Monoclinic BeMn3Se4 from first principles

This crystal was modelled from MgCd3Te4 (P3m1; itself made from CdTe by substitution) by replacing Mg by Be, then replacing Cd by Mn, then replacing Te by Se.

Method
Our DFT code relaxed the cell in PBEsol, with our DFT code's soft PAW datasets, plane waves to 420 eV, Gaussian smearing of 0.02 eV. A copy was also relaxed with the hybrid HSE06 (our DFT code) and r2SCAN (our DFT code).

Computing times, on virtual CPUs of a shared AMD EPYC server
Method | k-points | One run
PBEsol (our DFT code) | 7×4×7 | 3.9 min on 2 CPUs
r2SCAN (our DFT code) | 7×4×7 | 1.8 min on 6 CPUs
TASK (GPAW) | 7×4×7 | not given
HSEsol (our DFT code) | 4×3×4 | 2.4 min on 8 CPUs
HSE06 (our DFT code) | 4×3×4 | 2.1 min on 8 CPUs
PBEsol+DMFT (w2dynamics) | 10×10×2 | not given
One run is the wall time to compute the 16-atom cell from scratch, at fixed geometry with those k-points, plus any analysis of its bands, orbitals and charges, which differs between methods. Semilocal runs correct the energies, forces and stresses of HSEsol (our DFT code) and HSE06 (our DFT code) for a coarse k-mesh, and a single run's time leaves them out. DMFT's k-points and times are for primitive cells, which can have fewer atoms, and one run covers its bands and all the iterations of its loop.

The formation energy's elemental references include antiferromagnetic fcc Mn. The HSE06 k-mesh is coarse, which can put its gap about 0.05 eV off. Bulk BeMn3Se4 was computed with one antiparallel order, which can lower its symmetry. At its relaxed geometry under PBEsol, the parallel order ends about 345 meV per magnetic atom higher, and no other order was tried.

Structure
{"space_group": "Cm (No. 8)", "abc_angstrom": [6.526, 3.884, 13.396], "angles": [90, 90.15, 90], "sites": [["Be", "2a", 0.6631, 0, 0.9989], ["Mn", "2a", 0.3362, 0, 0.755], ["Mn", "2a", 0.6623, 0, 0.4955], ["Mn", "2a", 0.3384, 0, 0.2349], ["Se", "2a", 0.6698, 0, 0.8322], ["Se", "2a", 0.3264, 0, 0.572], ["Se", "2a", 0.6752, 0, 0.3126], ["Se", "2a", 0.3285, 0, 0.049]]}

Stability
At 0 K, PBEsol finds no imaginary vibration at the zone centre. The machine-learned potential SevenNet-0+D3(BJ) relaxes the crystal into a higher symmetry, or very nearly so.

Properties
Method | Band gap (eV) | Formation energy (eV/atom) | Volume per atom (Å³) | Bulk modulus (GPa)
PBEsol | 1.03 | −0.385 | 21.22 | 53
HSE06 | 3.12 | −0.963 | 23.51 | n/a
r2SCAN | 2.21 | n/a | 22.90 | n/a

In PBEsol the gap is indirect; the valence edge is mainly Mn d and Se p; the conduction edge is mainly Mn d. Dynamical mean-field theory (PBEsol+DMFT in w2dynamics; U = 6 eV and J = 0.76 eV on Mn d; a static U of 3 eV on Se p) describes the paramagnet at 600 K. Such results depend on U and J, and a gap is typically 0.6 eV off. The paramagnet is an insulator, whose states are 35% Mn d just below the gap and 66% just above. It has a gap of about 2.4 eV and unscreened d moments of up to 4.7 μB.